Sr2Ag2SeTeF2 (Cm)

This crystal was derived from Sr2Ag2SeTeF2 (P4mm) by rearranging the Se and Te atoms into a pattern of space group Cm.

Method
Structure relaxed by HSE06 in our DFT code. Relaxed separately: r2SCAN (our DFT code).

Computing times, on virtual CPUs of a shared AMD EPYC server
Method | k-points | One run
HSE06 (our DFT code) | 4×3×4 | 3 min on 8 CPUs
r2SCAN (our DFT code) | 4×3×4 | 3.8 min on 2 CPUs
OFR2 (VASP) | 4×3×4 | not given
r2SCAN+D3(BJ)-ATM+SOC (our DFT code) | 4×3×4 | 2.4 min on 8 CPUs
r2SCANh (our DFT code) | 2×2×2 | 50 s on 4 CPUs
One run is the wall time to compute the 24-atom cell from scratch, at fixed geometry with those k-points, plus any analysis of its bands, orbitals and charges, which differs between methods.

Spin-orbit coupling is left out of the properties listed below, though the crystal holds Te.

Structure
Monoclinic, Cm (No. 8), with a = 18.131 Å, b = 6.031 Å, c = 9.513 Å, β = 90.1°
F 4b (0.0816, 0.250, 0.485), 4b (0.4175, 0.249, 0.485), 4b (0.2510, 0.250, 0.485)
Se 2a (0.4995, 0, 0.183), 2a (0.8356, 0, 0.188), 2a (0.9981, 0, 0.792)
Te 2a (0.1648, 0, 0.184), 2a (0.3346, 0, 0.794), 2a (0.6672, 0, 0.792)
Sr 2a (0.9971, 0, 0.340), 2a (0.3361, 0, 0.341), 2a (0.6664, 0, 0.347), 2a (0.5001, 0, 0.629), 2a (0.8361, 0, 0.624), 2a (0.1644, 0, 0.622)
Ag 4b (0.0792, 0.250, 0.984), 4b (0.4180, 0.254, 0.994), 4b (0.2527, 0.255, 0.996)

Properties
Property | Method and value
Band gap (eV) | HSE06 gives 2.03, r2SCAN gives 1.62
Formation energy (eV/atom) | HSE06 gives −2.134, r2SCAN gives −2.205
Volume per atom (Å³) | HSE06 gives 21.67, r2SCAN gives 21.49

In HSE06 the gap is direct in this ordered cell. Local-orbital rev-vdW-DF2 in the program CP2K disagrees on the band gap, giving 0.99 eV. PBEsol in our DFT code disagrees on the band gap, giving 1.11 eV.

Stability
At 0 K, PBEsol in our DFT code finds no imaginary vibration at the zone centre. In HSE06 another ordering, of space group P4mm, lies 3 meV/atom lower.